Relaxed structures: SnGe5

In SnGe5, one Ge atom in 40 (site 3 of 5) was replaced by B or Al. All runs used one cell of 48 atoms, in which the atoms and the lattice relaxed.

SnGe5 (P63mc), relaxed in SOGGA11 (VASP):
{"group": "P6_3mc", "cell": {"a": 4.104, "c": 20.394}, "sites": [["Ge", "2b", "1/3", "2/3", 0.1877], ["Ge", "2b", "1/3", "2/3", 0.3096], ["Ge", "2b", "1/3", "2/3", 0.529], ["Ge", "2b", "1/3", "2/3", 0.6493], ["Ge", "2b", "1/3", "2/3", 0.8472], ["Sn", "2b", "1/3", "2/3", 0.9771]]}

SnGe5 (P63mc), relaxed in r2SCAN+SOC (our DFT code):
{"group": "P6_3mc", "cell": {"a": 4.115, "c": 20.348}, "sites": [["Ge", "2b", "1/3", "2/3", 0.1874], ["Ge", "2b", "1/3", "2/3", 0.3095], ["Ge", "2b", "1/3", "2/3", 0.5281], ["Ge", "2b", "1/3", "2/3", 0.6491], ["Ge", "2b", "1/3", "2/3", 0.8478], ["Sn", "2b", "1/3", "2/3", 0.9782]]}

SnGe5 (P63mc), relaxed in HSE06 (our DFT code):
{"group": "P6_3mc", "cell": {"a": 4.115, "c": 20.395}, "sites": [["Ge", "2b", "1/3", "2/3", 0.0276], ["Ge", "2b", "1/3", "2/3", 0.1485], ["Ge", "2b", "1/3", "2/3", 0.3484], ["Ge", "2b", "1/3", "2/3", 0.6875], ["Ge", "2b", "1/3", "2/3", 0.8095], ["Sn", "2b", "1/3", "2/3", 0.4785]]}

SnGe5 (P63mc), relaxed in rev-vdW-DF2 (CP2K):
{"group": "P6_3mc", "cell": {"a": 4.187, "c": 20.724}, "sites": [["Ge", "2b", "1/3", "2/3", 0.0279], ["Ge", "2b", "1/3", "2/3", 0.1489], ["Ge", "2b", "1/3", "2/3", 0.348], ["Ge", "2b", "1/3", "2/3", 0.6874], ["Ge", "2b", "1/3", "2/3", 0.8094], ["Sn", "2b", "1/3", "2/3", 0.4784]]}

B substituting for Ge (site 3 of 5) in SnGe5 (P63mc), 1 in 40, relaxed in r2SCAN (our DFT code):
{"group": "P3m1", "cell": {"a": 8.131, "c": 20.319}, "sites": [["B", "1a", 0, 0, 0.3118], ["Ge", "1a", 0, 0, 0.2056], ["Ge", "1a", 0, 0, 0.6527], ["Ge", "1a", 0, 0, 0.8507], ["Ge", "1a", 0, 0, 0.971], ["Ge", "1c", "2/3", "1/3", 0.1531], ["Ge", "1c", "2/3", "1/3", 0.349], ["Ge", "1c", "2/3", "1/3", 0.4695], ["Ge", "1c", "2/3", "1/3", 0.6895], ["Ge", "1c", "2/3", "1/3", 0.812], ["Ge", "3d", 0, 0.5, 0.8526], ["Ge", "3d", 0.0005, 0.5002, 0.6494], ["Ge", "3d", 0.0007, 0.5003, 0.192], ["Ge", "3d", 0.0017, 0.5008, 0.9734], ["Ge", "3d", 0.003, 0.5015, 0.3133], ["Ge", "3d", 0.1496, 0.2992, 0.3459], ["Ge", "3d", 0.1632, 0.3264, 0.1558], ["Ge", "3d", 0.1637, 0.3273, 0.4673], ["Ge", "3d", 0.1674, 0.3347, 0.8121], ["Ge", "3d", 0.1674, 0.3349, 0.6904], ["Sn", "1a", 0, 0, 0.5234], ["Sn", "1c", "2/3", "1/3", 0.0235], ["Sn", "3d", 0.0029, 0.5014, 0.5186], ["Sn", "3d", 0.1649, 0.3299, 0.0253]]}

B substituting for Ge (site 3 of 5) in SnGe5 (P63mc), 1 in 40, relaxed in PBEsol (our DFT code):
{"group": "P3m1", "cell": {"a": 8.147, "c": 20.239}, "sites": [["B", "1a", 0, 0, 0.3119], ["Ge", "1a", 0, 0, 0.2059], ["Ge", "1a", 0, 0, 0.6542], ["Ge", "1a", 0, 0, 0.8493], ["Ge", "1a", 0, 0, 0.9703], ["Ge", "1c", "2/3", "1/3", 0.1539], ["Ge", "1c", "2/3", "1/3", 0.3481], ["Ge", "1c", "2/3", "1/3", 0.4691], ["Ge", "1c", "2/3", "1/3", 0.6891], ["Ge", "1c", "2/3", "1/3", 0.8122], ["Ge", "3d", 0.0005, 0.5003, 0.65], ["Ge", "3d", 0.001, 0.5005, 0.1918], ["Ge", "3d", 0.0018, 0.5009, 0.9734], ["Ge", "3d", 0.0039, 0.5019, 0.3137], ["Ge", "3d", 0.1484, 0.2968, 0.3448], ["Ge", "3d", 0.163, 0.3259, 0.1563], ["Ge", "3d", 0.1631, 0.3262, 0.4667], ["Ge", "3d", 0.1676, 0.3352, 0.8125], ["Ge", "3d", 0.1677, 0.3354, 0.6902], ["Ge", "3d", 0.5001, 0.0002, 0.852], ["Sn", "1a", 0, 0, 0.5245], ["Sn", "1c", "2/3", "1/3", 0.0239], ["Sn", "3d", 0.0034, 0.5017, 0.5188], ["Sn", "3d", 0.1646, 0.3292, 0.0256]]}

B substituting for Ge (site 3 of 5) in SnGe5 (P63mc), 1 in 40, relaxed in r2SCAN+SOC (our DFT code):
{"group": "P3m1", "cell": {"a": 8.132, "c": 20.309}, "sites": [["B", "1a", 0, 0, 0.3118], ["Ge", "1a", 0, 0, 0.2055], ["Ge", "1a", 0, 0, 0.6526], ["Ge", "1a", 0, 0, 0.8508], ["Ge", "1a", 0, 0, 0.9712], ["Ge", "1c", "2/3", "1/3", 0.153], ["Ge", "1c", "2/3", "1/3", 0.3491], ["Ge", "1c", "2/3", "1/3", 0.4696], ["Ge", "1c", "2/3", "1/3", 0.6896], ["Ge", "1c", "2/3", "1/3", 0.812], ["Ge", "3d", 0, 0.5, 0.8527], ["Ge", "3d", 0.0005, 0.5002, 0.6494], ["Ge", "3d", 0.0007, 0.5003, 0.1919], ["Ge", "3d", 0.0017, 0.5008, 0.9735], ["Ge", "3d", 0.003, 0.5015, 0.3132], ["Ge", "3d", 0.1496, 0.2992, 0.3459], ["Ge", "3d", 0.1632, 0.3264, 0.1556], ["Ge", "3d", 0.1637, 0.3274, 0.4673], ["Ge", "3d", 0.1674, 0.3347, 0.8121], ["Ge", "3d", 0.1674, 0.3349, 0.6904], ["Sn", "1a", 0, 0, 0.5234], ["Sn", "1c", "2/3", "1/3", 0.0234], ["Sn", "3d", 0.0029, 0.5014, 0.5186], ["Sn", "3d", 0.165, 0.3299, 0.0252]]}

B substituting for Ge (site 3 of 5) in SnGe5 (P63mc), 1 in 40, relaxed in HSE06 (our DFT code):
{"group": "P3m1", "cell": {"a": 8.135, "c": 20.288}, "sites": [["B", "1a", 0, 0, 0.3115], ["Ge", "1a", 0, 0, 0.2054], ["Ge", "1a", 0, 0, 0.6525], ["Ge", "1a", 0, 0, 0.8511], ["Ge", "1a", 0, 0, 0.9717], ["Ge", "1c", "2/3", "1/3", 0.1524], ["Ge", "1c", "2/3", "1/3", 0.3492], ["Ge", "1c", "2/3", "1/3", 0.4698], ["Ge", "1c", "2/3", "1/3", 0.6898], ["Ge", "1c", "2/3", "1/3", 0.8124], ["Ge", "3d", 0.0002, 0.5001, 0.853], ["Ge", "3d", 0.0006, 0.5003, 0.6492], ["Ge", "3d", 0.0007, 0.5004, 0.1916], ["Ge", "3d", 0.0017, 0.5009, 0.9742], ["Ge", "3d", 0.0032, 0.5016, 0.3131], ["Ge", "3d", 0.1494, 0.2988, 0.346], ["Ge", "3d", 0.163, 0.3261, 0.155], ["Ge", "3d", 0.1636, 0.3273, 0.4675], ["Ge", "3d", 0.1673, 0.3346, 0.8125], ["Ge", "3d", 0.1674, 0.3348, 0.6906], ["Sn", "1a", 0, 0, 0.5234], ["Sn", "1c", "2/3", "1/3", 0.0229], ["Sn", "3d", 0.0028, 0.5014, 0.5185], ["Sn", "3d", 0.1649, 0.3299, 0.0246]]}

B substituting for Ge (site 3 of 5) in SnGe5 (P63mc), 1 in 40, relaxed in rev-vdW-DF2 (CP2K):
{"group": "P3m1", "cell": {"a": 8.303, "c": 20.64}, "sites": [["B", "1a", 0, 0, 0.3118], ["Ge", "1a", 0, 0, 0.2061], ["Ge", "1a", 0, 0, 0.6539], ["Ge", "1a", 0, 0, 0.8498], ["Ge", "1a", 0, 0, 0.9708], ["Ge", "1c", "2/3", "1/3", 0.1536], ["Ge", "1c", "2/3", "1/3", 0.3482], ["Ge", "1c", "2/3", "1/3", 0.4691], ["Ge", "1c", "2/3", "1/3", 0.6892], ["Ge", "1c", "2/3", "1/3", 0.8122], ["Ge", "3d", 0.0006, 0.5003, 0.6498], ["Ge", "3d", 0.001, 0.5005, 0.1918], ["Ge", "3d", 0.0016, 0.5008, 0.9736], ["Ge", "3d", 0.0034, 0.5017, 0.3136], ["Ge", "3d", 0.148, 0.296, 0.3452], ["Ge", "3d", 0.163, 0.3259, 0.467], ["Ge", "3d", 0.1631, 0.3261, 0.1561], ["Ge", "3d", 0.1676, 0.3351, 0.8125], ["Ge", "3d", 0.1677, 0.3353, 0.6903], ["Ge", "3d", 0.5001, 0.0001, 0.8522], ["Sn", "1a", 0, 0, 0.5243], ["Sn", "1c", "2/3", "1/3", 0.0235], ["Sn", "3d", 0.0031, 0.5016, 0.5184], ["Sn", "3d", 0.1647, 0.3295, 0.0251]]}

Al substituting for Ge (site 3 of 5) in SnGe5 (P63mc), 1 in 40, relaxed in r2SCAN (our DFT code):
{"group": "P3m1", "cell": {"a": 8.211, "c": 20.425}, "sites": [["Al", "1a", 0, 0, 0.3123], ["Ge", "1a", 0, 0, 0.1909], ["Ge", "1a", 0, 0, 0.6514], ["Ge", "1a", 0, 0, 0.8513], ["Ge", "1a", 0, 0, 0.9718], ["Ge", "1c", "2/3", "1/3", 0.1534], ["Ge", "1c", "2/3", "1/3", 0.3502], ["Ge", "1c", "2/3", "1/3", 0.4711], ["Ge", "1c", "2/3", "1/3", 0.6911], ["Ge", "1c", "2/3", "1/3", 0.8123], ["Ge", "3d", 0.0017, 0.5009, 0.1913], ["Ge", "3d", 0.005, 0.5025, 0.3135], ["Ge", "3d", 0.1655, 0.331, 0.3511], ["Ge", "3d", 0.1659, 0.3317, 0.1515], ["Ge", "3d", 0.1664, 0.3328, 0.6909], ["Ge", "3d", 0.1665, 0.3329, 0.8123], ["Ge", "3d", 0.168, 0.3361, 0.4711], ["Ge", "3d", 0.5001, 0.0002, 0.6524], ["Ge", "3d", 0.5001, 0.0003, 0.8507], ["Ge", "3d", 0.5005, 0.001, 0.971], ["Sn", "1a", 0, 0, 0.521], ["Sn", "1c", "2/3", "1/3", 0.0229], ["Sn", "3d", 0.1674, 0.3348, 0.0218], ["Sn", "3d", 0.5003, 0.0005, 0.5225]]}

Al substituting for Ge (site 3 of 5) in SnGe5 (P63mc), 1 in 40, relaxed in PBEsol (our DFT code):
{"group": "P3m1", "cell": {"a": 8.21, "c": 20.365}, "sites": [["Al", "1a", 0, 0, 0.3126], ["Ge", "1a", 0, 0, 0.1909], ["Ge", "1a", 0, 0, 0.6514], ["Ge", "1a", 0, 0, 0.8512], ["Ge", "1a", 0, 0, 0.9721], ["Ge", "1c", "2/3", "1/3", 0.1543], ["Ge", "1c", "2/3", "1/3", 0.349], ["Ge", "1c", "2/3", "1/3", 0.4704], ["Ge", "1c", "2/3", "1/3", 0.6906], ["Ge", "1c", "2/3", "1/3", 0.8122], ["Ge", "3d", 0.0021, 0.501, 0.1913], ["Ge", "3d", 0.0052, 0.5026, 0.3136], ["Ge", "3d", 0.1657, 0.3314, 0.3506], ["Ge", "3d", 0.166, 0.332, 0.1519], ["Ge", "3d", 0.1663, 0.3326, 0.6905], ["Ge", "3d", 0.1664, 0.3328, 0.8123], ["Ge", "3d", 0.1682, 0.3365, 0.4709], ["Ge", "3d", 0.5001, 0.0001, 0.6527], ["Ge", "3d", 0.5002, 0.0003, 0.8504], ["Ge", "3d", 0.5008, 0.0015, 0.971], ["Sn", "1a", 0, 0, 0.5211], ["Sn", "1c", "2/3", "1/3", 0.0237], ["Sn", "3d", 0.1676, 0.3352, 0.0221], ["Sn", "3d", 0.5006, 0.0012, 0.5229]]}

Al substituting for Ge (site 3 of 5) in SnGe5 (P63mc), 1 in 40, relaxed in SOGGA11 (VASP):
{"group": "P3m1", "cell": {"a": 8.201, "c": 20.421}, "sites": [["Al", "1a", 0, 0, 0.3114], ["Ge", "1a", 0, 0, 0.1901], ["Ge", "1a", 0, 0, 0.6521], ["Ge", "1a", 0, 0, 0.8518], ["Ge", "1a", 0, 0, 0.9726], ["Ge", "1c", "2/3", "1/3", 0.1569], ["Ge", "1c", "2/3", "1/3", 0.3479], ["Ge", "1c", "2/3", "1/3", 0.4688], ["Ge", "1c", "2/3", "1/3", 0.6899], ["Ge", "1c", "2/3", "1/3", 0.8109], ["Ge", "3d", 0.0002, 0.5001, 0.6528], ["Ge", "3d", 0.0034, 0.5017, 0.1929], ["Ge", "3d", 0.0066, 0.5033, 0.3146], ["Ge", "3d", 0.1649, 0.3297, 0.3509], ["Ge", "3d", 0.166, 0.3321, 0.8116], ["Ge", "3d", 0.1665, 0.333, 0.6903], ["Ge", "3d", 0.1668, 0.3336, 0.1525], ["Ge", "3d", 0.168, 0.336, 0.4703], ["Ge", "3d", 0.5002, 0.0004, 0.849], ["Ge", "3d", 0.5021, 0.0042, 0.9693], ["Sn", "1a", 0, 0, 0.5223], ["Sn", "1c", "2/3", "1/3", 0.0261], ["Sn", "3d", 0.169, 0.3379, 0.0225], ["Sn", "3d", 0.501, 0.0019, 0.5233]]}

Al substituting for Ge (site 3 of 5) in SnGe5 (P63mc), 1 in 40, relaxed in r2SCAN+SOC (our DFT code):
{"group": "P3m1", "cell": {"a": 8.209, "c": 20.425}, "sites": [["Al", "1a", 0, 0, 0.3122], ["Ge", "1a", 0, 0, 0.1909], ["Ge", "1a", 0, 0, 0.6513], ["Ge", "1a", 0, 0, 0.8515], ["Ge", "1a", 0, 0, 0.972], ["Ge", "1c", "2/3", "1/3", 0.1532], ["Ge", "1c", "2/3", "1/3", 0.3502], ["Ge", "1c", "2/3", "1/3", 0.471], ["Ge", "1c", "2/3", "1/3", 0.6911], ["Ge", "1c", "2/3", "1/3", 0.8123], ["Ge", "3d", 0.0017, 0.5009, 0.1913], ["Ge", "3d", 0.0049, 0.5024, 0.3134], ["Ge", "3d", 0.1655, 0.3311, 0.3511], ["Ge", "3d", 0.1659, 0.3318, 0.1513], ["Ge", "3d", 0.1664, 0.3328, 0.6909], ["Ge", "3d", 0.1665, 0.3329, 0.8123], ["Ge", "3d", 0.1681, 0.3361, 0.4711], ["Ge", "3d", 0.5001, 0.0002, 0.6524], ["Ge", "3d", 0.5001, 0.0003, 0.8509], ["Ge", "3d", 0.5005, 0.001, 0.9712], ["Sn", "1a", 0, 0, 0.5211], ["Sn", "1c", "2/3", "1/3", 0.0228], ["Sn", "3d", 0.1674, 0.3348, 0.0217], ["Sn", "3d", 0.5003, 0.0006, 0.5226]]}

Al substituting for Ge (site 3 of 5) in SnGe5 (P63mc), 1 in 40, relaxed in HSE06 (our DFT code):
{"group": "P3m1", "cell": {"a": 8.198, "c": 20.408}, "sites": [["Al", "1a", 0, 0, 0.3123], ["Ge", "1a", 0, 0, 0.1913], ["Ge", "1a", 0, 0, 0.6505], ["Ge", "1a", 0, 0, 0.8525], ["Ge", "1a", 0, 0, 0.9731], ["Ge", "1c", "2/3", "1/3", 0.1526], ["Ge", "1c", "2/3", "1/3", 0.3501], ["Ge", "1c", "2/3", "1/3", 0.4709], ["Ge", "1c", "2/3", "1/3", 0.691], ["Ge", "1c", "2/3", "1/3", 0.8122], ["Ge", "3d", 0.0019, 0.501, 0.1915], ["Ge", "3d", 0.005, 0.5025, 0.3134], ["Ge", "3d", 0.1654, 0.3309, 0.3512], ["Ge", "3d", 0.1658, 0.3316, 0.1507], ["Ge", "3d", 0.1664, 0.3328, 0.6908], ["Ge", "3d", 0.1665, 0.333, 0.8123], ["Ge", "3d", 0.1681, 0.3361, 0.4712], ["Ge", "3d", 0.5001, 0.0003, 0.8519], ["Ge", "3d", 0.5002, 0.0004, 0.6516], ["Ge", "3d", 0.5004, 0.0007, 0.9723], ["Sn", "1a", 0, 0, 0.5206], ["Sn", "1c", "2/3", "1/3", 0.0222], ["Sn", "3d", 0.1674, 0.3349, 0.0211], ["Sn", "3d", 0.5003, 0.0005, 0.5222]]}

Al substituting for Ge (site 3 of 5) in SnGe5 (P63mc), 1 in 40, relaxed in rev-vdW-DF2 (CP2K):
{"group": "P3m1", "cell": {"a": 8.364, "c": 20.767}, "sites": [["Al", "1a", 0, 0, 0.3126], ["Ge", "1a", 0, 0, 0.1919], ["Ge", "1a", 0, 0, 0.6513], ["Ge", "1a", 0, 0, 0.8513], ["Ge", "1a", 0, 0, 0.9721], ["Ge", "1c", "2/3", "1/3", 0.1542], ["Ge", "1c", "2/3", "1/3", 0.349], ["Ge", "1c", "2/3", "1/3", 0.4704], ["Ge", "1c", "2/3", "1/3", 0.6908], ["Ge", "1c", "2/3", "1/3", 0.8123], ["Ge", "3d", 0.0022, 0.5011, 0.1914], ["Ge", "3d", 0.0056, 0.5028, 0.3137], ["Ge", "3d", 0.1647, 0.3293, 0.3505], ["Ge", "3d", 0.1657, 0.3315, 0.1518], ["Ge", "3d", 0.1664, 0.3328, 0.6906], ["Ge", "3d", 0.1665, 0.333, 0.8123], ["Ge", "3d", 0.1681, 0.3362, 0.4709], ["Ge", "3d", 0.5001, 0.0002, 0.6524], ["Ge", "3d", 0.5002, 0.0003, 0.8507], ["Ge", "3d", 0.5006, 0.0013, 0.9714], ["Sn", "1a", 0, 0, 0.5209], ["Sn", "1c", "2/3", "1/3", 0.0233], ["Sn", "3d", 0.1674, 0.3348, 0.0219], ["Sn", "3d", 0.5005, 0.001, 0.5223]]}
